Relaxed structures: Ni2In3

In Ni2In3, one Ni atom in 12 was replaced by Ti, V or Ir. All runs used one cell of 30 atoms, in which the atoms and the lattice relaxed.

Ti substituting for Ni in Ni2In3 (P-3m1), 1 in 12, relaxed in r2SCAN:
{"group": "P31m", "cell": {"a": 7.663, "c": 10.646}, "sites": [["In", "1a", 0, 0, 0.1963], ["In", "1a", 0, 0, 0.6783], ["In", "2b", "1/3", "2/3", 0.1762], ["In", "2b", "1/3", "2/3", 0.6722], ["In", "3c", 0, 0.3319, 0.4997], ["In", "3c", 0, 0.3547, 0.0087], ["In", "3c", 0, 0.6593, 0.8175], ["In", "3c", 0, 0.6607, 0.3229], ["Ni", "1a", 0, 0, 0.4369], ["Ni", "2b", "1/3", "2/3", 0.4266], ["Ni", "2b", "1/3", "2/3", 0.9255], ["Ni", "3c", 0, 0.6637, 0.5674], ["Ni", "3c", 0, 0.6914, 0.0647], ["Ti", "1a", 0, 0, 0.9449]]}

Ti substituting for Ni in Ni2In3 (P-3m1), 1 in 12, relaxed in PBEsol:
{"group": "P31m", "cell": {"a": 7.617, "c": 10.593}, "sites": [["In", "1a", 0, 0, 0.1952], ["In", "1a", 0, 0, 0.6783], ["In", "2b", "1/3", "2/3", 0.1765], ["In", "2b", "1/3", "2/3", 0.6729], ["In", "3c", 0, 0.3318, 0.4997], ["In", "3c", 0, 0.3534, 0.0086], ["In", "3c", 0, 0.66, 0.8176], ["In", "3c", 0, 0.661, 0.3224], ["Ni", "1a", 0, 0, 0.4366], ["Ni", "2b", "1/3", "2/3", 0.4272], ["Ni", "2b", "1/3", "2/3", 0.926], ["Ni", "3c", 0, 0.6637, 0.5671], ["Ni", "3c", 0, 0.6897, 0.065], ["Ti", "1a", 0, 0, 0.9434]]}

Ti substituting for Ni in Ni2In3 (P-3m1), 1 in 12, relaxed in HSE06:
{"group": "P31m", "cell": {"a": 7.662, "c": 10.652}, "sites": [["In", "1a", 0, 0, 0.1966], ["In", "1a", 0, 0, 0.6782], ["In", "2b", "1/3", "2/3", 0.176], ["In", "2b", "1/3", "2/3", 0.6712], ["In", "3c", 0, 0.332, 0.4999], ["In", "3c", 0, 0.356, 0.0098], ["In", "3c", 0, 0.6592, 0.8176], ["In", "3c", 0, 0.6608, 0.3233], ["Ni", "1a", 0, 0, 0.437], ["Ni", "2b", "1/3", "2/3", 0.4257], ["Ni", "2b", "1/3", "2/3", 0.9253], ["Ni", "3c", 0, 0.6642, 0.5679], ["Ni", "3c", 0, 0.6945, 0.0637], ["Ti", "1a", 0, 0, 0.9454]]}

V substituting for Ni in Ni2In3 (P-3m1), 1 in 12, spin-polarized, relaxed in r2SCAN:
{"group": "P31m", "cell": {"a": 7.636, "c": 10.659}, "sites": [["In", "1a", 0, 0, 0.1884], ["In", "1a", 0, 0, 0.6745], ["In", "2b", "1/3", "2/3", 0.1767], ["In", "2b", "1/3", "2/3", 0.6739], ["In", "3c", 0, 0.3322, 0.4993], ["In", "3c", 0, 0.3463, 0.006], ["In", "3c", 0, 0.6608, 0.8198], ["In", "3c", 0, 0.6633, 0.3233], ["Ni", "1a", 0, 0, 0.4326], ["Ni", "2b", "1/3", "2/3", 0.4279], ["Ni", "2b", "1/3", "2/3", 0.927], ["Ni", "3c", 0, 0.6638, 0.5683], ["Ni", "3c", 0, 0.6777, 0.0689], ["V", "1a", 0, 0, 0.9362]]}

V substituting for Ni in Ni2In3 (P-3m1), 1 in 12, spin-polarized, relaxed in PBEsol:
{"group": "P31m", "cell": {"a": 7.594, "c": 10.58}, "sites": [["In", "1a", 0, 0, 0.1889], ["In", "1a", 0, 0, 0.6769], ["In", "2b", "1/3", "2/3", 0.1766], ["In", "2b", "1/3", "2/3", 0.6747], ["In", "3c", 0, 0.332, 0.4995], ["In", "3c", 0, 0.3464, 0.005], ["In", "3c", 0, 0.6631, 0.3227], ["In", "3c", 0, 0.6632, 0.8198], ["Ni", "1a", 0, 0, 0.4338], ["Ni", "2b", "1/3", "2/3", 0.4283], ["Ni", "2b", "1/3", "2/3", 0.9271], ["Ni", "3c", 0, 0.6636, 0.5681], ["Ni", "3c", 0, 0.6798, 0.068], ["V", "1a", 0, 0, 0.9381]]}

V substituting for Ni in Ni2In3 (P-3m1), 1 in 12, spin-polarized, relaxed in HSE06:
{"group": "P31m", "cell": {"a": 7.632, "c": 10.682}, "sites": [["In", "1a", 0, 0, 0.1875], ["In", "1a", 0, 0, 0.6729], ["In", "2b", "1/3", "2/3", 0.1766], ["In", "2b", "1/3", "2/3", 0.6733], ["In", "3c", 0, 0.3324, 0.4991], ["In", "3c", 0, 0.3459, 0.0065], ["In", "3c", 0, 0.66, 0.8202], ["In", "3c", 0, 0.6635, 0.324], ["Ni", "1a", 0, 0, 0.4315], ["Ni", "2b", "1/3", "2/3", 0.4275], ["Ni", "2b", "1/3", "2/3", 0.9269], ["Ni", "3c", 0, 0.6638, 0.5688], ["Ni", "3c", 0, 0.6766, 0.0698], ["V", "1a", 0, 0, 0.9341]]}

Ir substituting for Ni in Ni2In3 (P-3m1), 1 in 12, relaxed in r2SCAN:
{"group": "P31m", "cell": {"a": 7.616, "c": 10.627}, "sites": [["In", "1a", 0, 0, 0.1821], ["In", "1a", 0, 0, 0.6728], ["In", "2b", "1/3", "2/3", 0.1772], ["In", "2b", "1/3", "2/3", 0.6766], ["In", "3c", 0, 0.3329, 0.4998], ["In", "3c", 0, 0.3387, 0.0005], ["In", "3c", 0, 0.6645, 0.8218], ["In", "3c", 0, 0.6646, 0.3235], ["Ir", "1a", 0, 0, 0.9288], ["Ni", "1a", 0, 0, 0.4297], ["Ni", "2b", "1/3", "2/3", 0.4297], ["Ni", "2b", "1/3", "2/3", 0.9293], ["Ni", "3c", 0, 0.6646, 0.5692], ["Ni", "3c", 0, 0.665, 0.0722]]}

Ir substituting for Ni in Ni2In3 (P-3m1), 1 in 12, relaxed in PBEsol:
{"group": "P31m", "cell": {"a": 7.576, "c": 10.578}, "sites": [["In", "1a", 0, 0, 0.1827], ["In", "1a", 0, 0, 0.673], ["In", "2b", "1/3", "2/3", 0.1775], ["In", "2b", "1/3", "2/3", 0.6769], ["In", "3c", 0, 0.3329, 0.4998], ["In", "3c", 0, 0.3391, 0.0008], ["In", "3c", 0, 0.6643, 0.8213], ["In", "3c", 0, 0.6646, 0.3231], ["Ir", "1a", 0, 0, 0.9293], ["Ni", "1a", 0, 0, 0.4299], ["Ni", "2b", "1/3", "2/3", 0.4298], ["Ni", "2b", "1/3", "2/3", 0.9295], ["Ni", "3c", 0, 0.6647, 0.569], ["Ni", "3c", 0, 0.6657, 0.0719]]}

Ir substituting for Ni in Ni2In3 (P-3m1), 1 in 12, relaxed in HSE06:
{"group": "P31m", "cell": {"a": 7.624, "c": 10.61}, "sites": [["In", "1a", 0, 0, 0.1817], ["In", "1a", 0, 0, 0.6725], ["In", "2b", "1/3", "2/3", 0.1766], ["In", "2b", "1/3", "2/3", 0.6761], ["In", "3c", 0, 0.3329, 0.4998], ["In", "3c", 0, 0.3383, 0.0001], ["In", "3c", 0, 0.6644, 0.3242], ["In", "3c", 0, 0.6654, 0.8223], ["Ir", "1a", 0, 0, 0.9292], ["Ni", "1a", 0, 0, 0.4293], ["Ni", "2b", "1/3", "2/3", 0.4291], ["Ni", "2b", "1/3", "2/3", 0.9288], ["Ni", "3c", 0, 0.6643, 0.0724], ["Ni", "3c", 0, 0.6645, 0.5699]]}
